Relaxed structures: TiIrSi2

Films of TiIrSi2 were cut with (010) or (110) faces. Each has the bulk's composition, and bare surfaces. Indices refer to the conventional cell of the ordered crystal (Pmc21). The in-plane lattice was held at the bulk's, and all atoms relaxed.

TiIrSi2 (Pmc21), relaxed in PBEsol (VASP):
{"group": "Pmc2_1", "cell": {"a": 3.824, "b": 4.642, "c": 6.282}, "sites": [["Ir", "2b", 0.5, 0.359, 0.3155], ["Si", "2a", 0, 0.416, 0.0445], ["Si", "2b", 0.5, 0.1203, 0.9579], ["Ti", "2a", 0, 0.1044, 0.682]]}

The (010) surface of TiIrSi2 (Pmc21), 9.3 Å film, relaxed in PBEsol (VASP):
16
Lattice="6.2823 0 0 0 3.8236 0 0 0 21.5034" pbc="T T F"
Si 2.778 0 6.375
Ir 1.338 1.912 7.028
Si 3.552 1.912 7.747
Ti 5.138 0 7.828
Ti 1.995 0 8.915
Si 0.194 1.912 9.025
Ir 4.21 1.912 10.086
Si 5.925 0 10.322
Si 2.784 0 11.181
Ir 1.068 1.912 11.418
Si 3.335 1.912 12.479
Ti 5.136 0 12.588
Ti 1.997 0 13.675
Si 0.411 1.912 13.756
Ir 4.479 1.912 14.475
Si 5.919 0 15.128

The (110) surface of TiIrSi2 (Pmc21), 8.9 Å film, relaxed in PBEsol (VASP):
24
Lattice="6.2823 0 0 0 6.0138 0 0 0 21.2376" pbc="T T F"
Si 5.792 4.727 6.917
Si 5.832 1.507 7.155
Ir 1.288 3.177 7.248
Si 3.48 4.451 7.16
Si 3.465 1.865 7.406
Ti 1.594 0.059 7.664
Ir 4.596 5.863 9.009
Ti 5.033 3.227 9.16
Ir 0.749 1.665 9.526
Ti 2.226 3.785 9.567
Si 3.175 1.485 9.903
Si 0.464 5.415 10.036
Si 3.605 5.333 11.201
Si 0.034 3.25 11.335
Ti 5.367 0.95 11.67
Ir 3.89 3.069 11.712
Ti 1.892 1.508 12.077
Ir 1.455 4.886 12.229
Ti 4.735 4.675 13.573
Si 0.324 2.869 13.831
Ir 4.429 1.558 13.99
Si 0.339 0.284 14.078
Si 2.691 3.228 14.082
Si 2.651 0.007 14.321
